Relaxed structures: MgLa2

In MgLa2, a fraction x of the La atoms was replaced by Y. Every composition used one cell of 12 atoms with 8 of these sites, and the atoms and the lattice relaxed.

MgLa2 (P4/mmm), relaxed in r2SCAN (our DFT code):
{"group": "P4/mmm", "cell": {"a": 3.895, "c": 13.275}, "sites": [["La", "1b", 0, 0, 0.5], ["La", "1c", 0.5, 0.5, 0], ["La", "2h", 0.5, 0.5, 0.3086], ["Mg", "2g", 0, 0, 0.155]]}

MgLa2 (P4/mmm), relaxed in SOGGA (VASP):
{"group": "P4/mmm", "cell": {"a": 3.743, "c": 13.26}, "sites": [["La", "1b", 0, 0, 0.5], ["La", "1c", 0.5, 0.5, 0], ["La", "2h", 0.5, 0.5, 0.3165], ["Mg", "2g", 0, 0, 0.1577]]}

MgLa2 (P4/mmm), relaxed in r2SCAN+SOC (our DFT code):
{"group": "P4/mmm", "cell": {"a": 3.899, "c": 13.251}, "sites": [["La", "1a", 0, 0, 0], ["La", "1d", 0.5, 0.5, 0.5], ["La", "2g", 0, 0, 0.3084], ["Mg", "2h", 0.5, 0.5, 0.1549]]}

MgLa2 (P4/mmm), relaxed in HSE06 (our DFT code):
{"group": "P4/mmm", "cell": {"a": 3.93, "c": 13.243}, "sites": [["La", "1a", 0, 0, 0], ["La", "1d", 0.5, 0.5, 0.5], ["La", "2g", 0, 0, 0.3021], ["Mg", "2h", 0.5, 0.5, 0.1508]]}

Mg4La5Y3 (I4/mmm), relaxed in PBEsol (our DFT code):
{"group": "I4/mmm", "cell": {"a": 5.309, "c": 25.49}, "sites": [["La", "2b", 0, 0, 0.5], ["La", "4d", 0, 0.5, 0.25], ["La", "4e", 0, 0, 0.1558], ["Mg", "8g", 0, 0.5, 0.0771], ["Y", "2a", 0, 0, 0], ["Y", "4e", 0, 0, 0.3458]]}

Mg4La5Y3 (I4/mmm), relaxed in r2SCAN+SOC (our DFT code):
{"group": "I4/mmm", "cell": {"a": 5.438, "c": 25.827}, "sites": [["La", "2b", 0, 0, 0.5], ["La", "4d", 0, 0.5, 0.25], ["La", "4e", 0, 0, 0.1537], ["Mg", "8g", 0, 0.5, 0.0763], ["Y", "2a", 0, 0, 0], ["Y", "4e", 0, 0, 0.3482]]}

Mg4La5Y3 (I4/mmm), relaxed in HSE06 (our DFT code):
{"group": "I4/mmm", "cell": {"a": 5.447, "c": 26.076}, "sites": [["La", "2b", 0, 0, 0.5], ["La", "4d", 0, 0.5, 0.25], ["La", "4e", 0, 0, 0.1507], ["Mg", "8g", 0, 0.5, 0.075], ["Y", "2a", 0, 0, 0], ["Y", "4e", 0, 0, 0.3497]]}

MgLaY (I4mm), relaxed in r2SCAN (our DFT code):
{"group": "I4mm", "cell": {"a": 5.396, "c": 25.889}, "sites": [["La", "2a", 0, 0, 0.0013], ["La", "2a", 0, 0, 0.3451], ["La", "4b", 0, 0.5, 0.2484], ["Mg", "4b", 0, 0.5, 0.0787], ["Mg", "4b", 0, 0.5, 0.4241], ["Y", "2a", 0, 0, 0.1524], ["Y", "2a", 0, 0, 0.5021], ["Y", "2a", 0, 0, 0.6491], ["Y", "2a", 0, 0, 0.8477]]}

MgLaY (I4mm), relaxed in PBEsol (our DFT code):
{"group": "I4mm", "cell": {"a": 5.277, "c": 25.47}, "sites": [["La", "2a", 0, 0, 0.0012], ["La", "2a", 0, 0, 0.3431], ["La", "4b", 0, 0.5, 0.2484], ["Mg", "4b", 0, 0.5, 0.0795], ["Mg", "4b", 0, 0.5, 0.4232], ["Y", "2a", 0, 0, 0.1542], ["Y", "2a", 0, 0, 0.5026], ["Y", "2a", 0, 0, 0.652], ["Y", "2a", 0, 0, 0.8447]]}

MgLaY (I4mm), relaxed in SOGGA (VASP):
{"group": "I4mm", "cell": {"a": 5.266, "c": 25.41}, "sites": [["La", "2a", 0, 0, 0.0012], ["La", "2a", 0, 0, 0.343], ["La", "4b", 0, 0.5, 0.2485], ["Mg", "4b", 0, 0.5, 0.0795], ["Mg", "4b", 0, 0.5, 0.4231], ["Y", "2a", 0, 0, 0.1544], ["Y", "2a", 0, 0, 0.5024], ["Y", "2a", 0, 0, 0.6523], ["Y", "2a", 0, 0, 0.8446]]}

MgLaY (I4mm), relaxed in r2SCAN+SOC (our DFT code):
{"group": "I4mm", "cell": {"a": 5.398, "c": 25.88}, "sites": [["La", "2a", 0, 0, 0.0012], ["La", "2a", 0, 0, 0.3451], ["La", "4b", 0, 0.5, 0.2484], ["Mg", "4b", 0, 0.5, 0.0787], ["Mg", "4b", 0, 0.5, 0.4241], ["Y", "2a", 0, 0, 0.1524], ["Y", "2a", 0, 0, 0.5021], ["Y", "2a", 0, 0, 0.6492], ["Y", "2a", 0, 0, 0.8477]]}

MgLaY (I4mm), relaxed in HSE06 (our DFT code):
{"group": "I4mm", "cell": {"a": 5.409, "c": 26.05}, "sites": [["La", "2a", 0, 0, 0.0012], ["La", "2a", 0, 0, 0.3473], ["La", "4b", 0, 0.5, 0.2482], ["Mg", "4b", 0, 0.5, 0.0775], ["Mg", "4b", 0, 0.5, 0.4252], ["Y", "2a", 0, 0, 0.151], ["Y", "2a", 0, 0, 0.5021], ["Y", "2a", 0, 0, 0.6478], ["Y", "2a", 0, 0, 0.8489]]}

Mg2LaY3 (P4/mmm), relaxed in r2SCAN (our DFT code):
{"group": "P4/mmm", "cell": {"a": 3.784, "c": 12.73}, "sites": [["La", "1d", 0.5, 0.5, 0.5], ["Mg", "2h", 0.5, 0.5, 0.1501], ["Y", "1a", 0, 0, 0], ["Y", "2g", 0, 0, 0.3008]]}

Mg2LaY3 (P4/mmm), relaxed in PBEsol (our DFT code):
{"group": "P4/mmm", "cell": {"a": 3.713, "c": 12.458}, "sites": [["La", "1d", 0.5, 0.5, 0.5], ["Mg", "2h", 0.5, 0.5, 0.1526], ["Y", "1a", 0, 0, 0], ["Y", "2g", 0, 0, 0.3061]]}

Mg2LaY3 (P4/mmm), relaxed in r2SCAN+SOC (our DFT code):
{"group": "P4/mmm", "cell": {"a": 3.782, "c": 12.747}, "sites": [["La", "1d", 0.5, 0.5, 0.5], ["Mg", "2h", 0.5, 0.5, 0.1501], ["Y", "1a", 0, 0, 0], ["Y", "2g", 0, 0, 0.3008]]}

Mg2LaY3 (P4/mmm), relaxed in HSE06 (our DFT code):
{"group": "P4/mmm", "cell": {"a": 3.772, "c": 12.964}, "sites": [["La", "1d", 0.5, 0.5, 0.5], ["Mg", "2h", 0.5, 0.5, 0.1476], ["Y", "1a", 0, 0, 0], ["Y", "2g", 0, 0, 0.2978]]}

MgY2 (P4/mmm), relaxed in SOGGA (VASP):
{"group": "P4/mmm", "cell": {"a": 3.655, "c": 12.592}, "sites": [["Mg", "2g", 0, 0, 0.153], ["Y", "1b", 0, 0, 0.5], ["Y", "1c", 0.5, 0.5, 0], ["Y", "2h", 0.5, 0.5, 0.3094]]}

MgY2 (P4/mmm), relaxed in r2SCAN+SOC (our DFT code):
{"group": "P4/mmm", "cell": {"a": 3.732, "c": 12.821}, "sites": [["Mg", "2h", 0.5, 0.5, 0.1518], ["Y", "1a", 0, 0, 0], ["Y", "1d", 0.5, 0.5, 0.5], ["Y", "2g", 0, 0, 0.3064]]}

MgY2 (P4/mmm), relaxed in HSE06 (our DFT code):
{"group": "P4/mmm", "cell": {"a": 3.703, "c": 13.113}, "sites": [["Mg", "2h", 0.5, 0.5, 0.1514], ["Y", "1a", 0, 0, 0], ["Y", "1d", 0.5, 0.5, 0.5], ["Y", "2g", 0, 0, 0.3067]]}
